Trigonal Cd2Bi2Se5 from first principles

Cd2Bi2Se5 was derived from Pb2Bi2Se5 (P-3m1) by replacing Pb by Cd.

rev-vdW-DF2: plane-wave DFT (Quantum ESPRESSO), gave the structure
HSE06: hybrid DFT (VASP), at the rev-vdW-DF2 geometry
r2SCAN+rVV10: meta-GGA DFT (VASP), at the rev-vdW-DF2 geometry
LDA: plane-wave DFT (VASP), relaxed for itself

Computing times, on virtual CPUs of a shared server
Method | k-points | One run
rev-vdW-DF2 (Quantum ESPRESSO) | 7×7×2 | 2.1 min on 8 CPUs
LDA (VASP) | 7×7×2 | not given
r2SCAN+rVV10 (VASP) | 7×7×2 | not given
HSE06 (VASP) | 4×4×1 | not given
One run is the wall time to compute the 9-atom cell from scratch, at fixed geometry with those k-points, plus any analysis of its bands, orbitals and charges, which differs between methods.

Spin-orbit coupling is left out of the properties listed below, though the crystal holds Bi.

data_Cd2Bi2Se5
_symmetry_space_group_name_H-M 'P-3m1'
_symmetry_Int_Tables_number 164
_cell_length_a 4.123
_cell_length_b 4.123
_cell_length_c 16.125
_cell_angle_alpha 90
_cell_angle_beta 90
_cell_angle_gamma 120
loop_
_atom_site_label
_atom_site_fract_x
_atom_site_fract_y
_atom_site_fract_z
Se1 0.3333 0.6667 0.4173
Se2 0.6667 0.3333 0.1966
Se3 0 0 0
Cd1 0.3333 0.6667 0.1001
Bi1 0 0 0.3187

Cd has 6 Se at 2.84 to 2.88 Å; Bi has 6 Se at 2.86 to 3.09 Å.

At 0 K, local-orbital rev-vdW-DF2 in the program CP2K finds no imaginary vibration at the zone centre.

Property | Method and value
Band gap (eV) | rev-vdW-DF2 gives 0.28, HSE06 gives 0.90, r2SCAN+rVV10 gives 0.64, LDA gives 0.15
Formation energy (eV/atom) | rev-vdW-DF2 gives −0.442, LDA gives −0.420
Volume per atom (Å³) | rev-vdW-DF2 gives 26.38, LDA gives 24.76
Harmonic-mean electron mass (m_e) | r2SCAN+rVV10 gives 0.130
Harmonic-mean hole mass (m_e) | r2SCAN+rVV10 gives 0.41

The rev-vdW-DF2 gap is so narrow that the bands may be crossed or inverted.